Relaxed structures: NbW3S6Se2

One point defect at a time was put into NbW3S6Se2: Nb vacancy; W vacancy (site 3 of 3). The perfect cell has 48 atoms. Its lattice was held, and the atoms relaxed.

NbW3S6Se2 (P3m1), relaxed in r2SCAN+D3(BJ):
{"group": "P3m1", "cell": {"a": 3.24, "c": 24.99}, "sites": [["Nb", "1a", 0, 0, 0.6228], ["S", "1a", 0, 0, 0.3156], ["S", "1a", 0, 0, 0.4385], ["S", "1a", 0, 0, 0.8067], ["S", "1c", "2/3", "1/3", 0.1935], ["S", "1c", "2/3", "1/3", 0.5594], ["S", "1c", "2/3", "1/3", 0.6862], ["Se", "1a", 0, 0, 0.9355], ["Se", "1c", "2/3", "1/3", 0.0647], ["W", "1a", 0, 0, 0.1325], ["W", "1c", "2/3", "1/3", 0.377], ["W", "1c", "2/3", "1/3", 0.8676]]}

NbW3S6Se2 (P3m1), relaxed in rVV10:
{"group": "P3m1", "cell": {"a": 3.287, "c": 25.17}, "sites": [["Nb", "1a", 0, 0, 0.3774], ["S", "1a", 0, 0, 0.194], ["S", "1a", 0, 0, 0.561], ["S", "1a", 0, 0, 0.6848], ["S", "1c", "2/3", "1/3", 0.3137], ["S", "1c", "2/3", "1/3", 0.4412], ["S", "1c", "2/3", "1/3", 0.8056], ["Se", "1a", 0, 0, 0.0639], ["Se", "1c", "2/3", "1/3", 0.9358], ["W", "1a", 0, 0, 0.867], ["W", "1c", "2/3", "1/3", 0.1327], ["W", "1c", "2/3", "1/3", 0.6229]]}

A neutral Nb vacancy in NbW3S6Se2 (P3m1), 48-atom cell, relaxed in r2SCAN+D3(BJ):
{"group": "P3m1", "cell": {"a": 6.479, "c": 24.99}, "sites": [["Nb", "3d", 0.3215, 0.1608, 0.377], ["S", "1b", "1/3", "2/3", 0.193], ["S", "1b", "1/3", "2/3", 0.5618], ["S", "1b", "1/3", "2/3", 0.6846], ["S", "1c", "2/3", "1/3", 0.3152], ["S", "1c", "2/3", "1/3", 0.439], ["S", "1c", "2/3", "1/3", 0.8066], ["S", "3d", 0.1624, 0.3248, 0.4408], ["S", "3d", 0.1625, 0.3249, 0.3135], ["S", "3d", 0.1667, 0.3333, 0.8066], ["S", "3d", 0.3331, 0.1666, 0.6847], ["S", "3d", 0.3339, 0.1669, 0.5618], ["S", "3d", 0.334, 0.167, 0.1929], ["Se", "1b", "1/3", "2/3", 0.0643], ["Se", "1c", "2/3", "1/3", 0.9354], ["Se", "3d", 0.1667, 0.3333, 0.9354], ["Se", "3d", 0.3331, 0.1665, 0.0642], ["W", "1b", "1/3", "2/3", 0.8676], ["W", "1c", "2/3", "1/3", 0.1319], ["W", "1c", "2/3", "1/3", 0.6234], ["W", "3d", 0.1667, 0.3333, 0.1321], ["W", "3d", 0.1667, 0.3333, 0.6232], ["W", "3d", "1/3", "1/6", 0.8676]]}

A neutral Nb vacancy in NbW3S6Se2 (P3m1), 48-atom cell, relaxed in rVV10:
{"group": "P3m1", "cell": {"a": 6.573, "c": 25.17}, "sites": [["Nb", "3d", 0.3214, 0.1607, 0.3771], ["S", "1b", "1/3", "2/3", 0.1941], ["S", "1b", "1/3", "2/3", 0.5611], ["S", "1b", "1/3", "2/3", 0.6849], ["S", "1c", "2/3", "1/3", 0.3151], ["S", "1c", "2/3", "1/3", 0.4393], ["S", "1c", "2/3", "1/3", 0.8057], ["S", "3d", 0.1628, 0.3256, 0.4412], ["S", "3d", 0.1629, 0.3258, 0.3133], ["S", "3d", 0.1667, 0.3333, 0.8057], ["S", "3d", 0.3331, 0.1665, 0.685], ["S", "3d", 0.334, 0.167, 0.5612], ["S", "3d", 0.334, 0.167, 0.194], ["Se", "1b", "1/3", "2/3", 0.064], ["Se", "1c", "2/3", "1/3", 0.9358], ["Se", "3d", 0.1667, 0.3333, 0.9358], ["Se", "3d", 0.3331, 0.1665, 0.0639], ["W", "1b", "1/3", "2/3", 0.8671], ["W", "1c", "2/3", "1/3", 0.1325], ["W", "1c", "2/3", "1/3", 0.6232], ["W", "3d", 0.1666, 0.3333, 0.1327], ["W", "3d", 0.1667, 0.3333, 0.623], ["W", "3d", 0.3333, "1/6", 0.8671]]}

A neutral W vacancy (site 3 of 3) in NbW3S6Se2 (P3m1), 48-atom cell, relaxed in r2SCAN+D3(BJ):
{"group": "P3m1", "cell": {"a": 6.479, "c": 24.99}, "sites": [["Nb", "1a", 0, 0, 0.3775], ["Nb", "3d", 0.5, 0.0001, 0.3775], ["S", "1a", 0, 0, 0.1934], ["S", "1a", 0, 0, 0.5618], ["S", "1a", 0, 0, 0.6847], ["S", "1b", "1/3", "2/3", 0.3141], ["S", "1b", "1/3", "2/3", 0.4409], ["S", "1b", "1/3", "2/3", 0.8062], ["S", "3d", 0.0002, 0.5001, 0.5619], ["S", "3d", 0.327, 0.1635, 0.8076], ["S", "3d", 0.3333, 0.1666, 0.3141], ["S", "3d", 0.3333, 0.1667, 0.441], ["S", "3d", 0.5002, 0.0003, 0.1935], ["S", "3d", 0.5002, 0.0003, 0.6848], ["Se", "1a", 0, 0, 0.0647], ["Se", "1b", "1/3", "2/3", 0.9296], ["Se", "3d", 0.0006, 0.5003, 0.0648], ["Se", "3d", 0.3406, 0.1703, 0.9361], ["W", "1b", "1/3", "2/3", 0.1328], ["W", "1b", "1/3", "2/3", 0.6234], ["W", "3d", 0.3333, 0.1667, 0.6233], ["W", "3d", 0.3335, 0.1667, 0.1326], ["W", "3d", 0.5085, 0.0169, 0.864]]}

A neutral W vacancy (site 3 of 3) in NbW3S6Se2 (P3m1), 48-atom cell, relaxed in rVV10:
{"group": "P3m1", "cell": {"a": 6.573, "c": 25.17}, "sites": [["Nb", "1a", 0, 0, 0.3778], ["Nb", "3d", 0.5, 0, 0.3778], ["S", "1a", 0, 0, 0.1941], ["S", "1a", 0, 0, 0.5612], ["S", "1a", 0, 0, 0.6851], ["S", "1b", "1/3", "2/3", 0.3141], ["S", "1b", "1/3", "2/3", 0.4416], ["S", "1b", "1/3", "2/3", 0.8051], ["S", "3d", 0.0002, 0.5001, 0.5613], ["S", "3d", 0.3251, 0.1625, 0.807], ["S", "3d", 0.3333, 0.1666, 0.3141], ["S", "3d", 0.3334, 0.1667, 0.4416], ["S", "3d", 0.5002, 0.0004, 0.6852], ["S", "3d", 0.5002, 0.0004, 0.1942], ["Se", "1a", 0, 0, 0.064], ["Se", "1b", "1/3", "2/3", 0.9299], ["Se", "3d", 0.0007, 0.5004, 0.064], ["Se", "3d", 0.3394, 0.1697, 0.9366], ["W", "1b", "1/3", "2/3", 0.1331], ["W", "1b", "1/3", "2/3", 0.6233], ["W", "3d", 0.3333, 0.1667, 0.6232], ["W", "3d", 0.3335, 0.1667, 0.1328], ["W", "3d", 0.5081, 0.0162, 0.8633]]}
